Relaxed structures: FeBN2

In FeBN2, every Fe atom was replaced by V, Mn, Ni or Ru. Each began in the structure of FeBN2, and the atoms and the lattice relaxed within its symmetry.

RuBN2 (P-6m2), held on the lattice of FeBN2, relaxed in rVV10 (doubtful):
{"group": "P-6m2", "cell": {"a": 2.827, "c": 6.491}, "sites": [["B", "1b", 0, 0, 0.5], ["N", "1d", "1/3", "2/3", 0.5], ["N", "1e", "2/3", "1/3", 0], ["Ru", "1a", 0, 0, 0]]}
